Crystal record: Mg3ZnSn2Si2O12 (R3)

Mg3ZnSn2Si2O12 was derived from Zn2GeSiO6 (R3; itself made from ZnGeO3 by substitution) by replacing Ge by Sn, then replacing 75% of the Zn by Mg in an ordered pattern.

How was it computed?
The geometry is from PBEsol (VASP, 520 eV cutoff) under symmetry constraints. Values from the machine-learned potential MACE-MPA-0+D3(BJ) follow a separate relaxation.

Computing times, on virtual CPUs of a shared server
Method | k-points | One run
PBEsol (VASP) | 5×5×5 | 4 min on 2 CPUs
MACE-MPA-0+D3(BJ) | n/a | 1.9 s on 1 CPU
One run is the wall time to compute the 20-atom cell from scratch, at fixed geometry with those k-points, plus any analysis of its bands, orbitals and charges, which differs between methods.

Where are the atoms?
The crystal is trigonal (R3). Its primitive cell in extended XYZ format, in Å:
20
Lattice="2.528 4.3786 0 -2.528 4.3786 0 -2.528 -1.4595 9.1054" pbc="T T T"
O -0.881 4.588 3.343
O -0.904 1.676 7.909
O -0.642 7.227 3.343
O -0.625 4.324 7.909
O -1.005 1.321 3.343
O -3.527 2.758 7.909
O -1.425 5.878 1.226
O -1.412 2.951 5.785
O 0.678 4.584 1.226
O -1.85 6.059 5.785
O -1.781 2.674 1.226
O -1.794 -0.253 5.785
Si 0 2.919 7.02
Si 0 5.838 2.43
Mg 0 2.919 4.156
Mg -2.528 4.379 8.733
Mg 0 2.919 0.345
Zn -2.528 4.379 4.966
Sn -2.528 1.46 6.567
Sn -2.528 4.379 2.05

What is known of its stability?
At 0 K, MACE-MPA-0+D3(BJ) finds no imaginary vibration in a supercell of 80 atoms.

What does the calculation predict?
Method | Band gap (eV) | Formation energy (eV/atom) | Volume per atom (Å³) | Bulk modulus (GPa)
PBEsol | 3.08 | −2.357 | 10.08 | n/a
MACE-MPA-0+D3(BJ) | n/a | −2.470 | 10.19 | 162

In PBEsol the gap is indirect; the valence edge is mainly O p; the conduction edge is mainly O s and Sn s.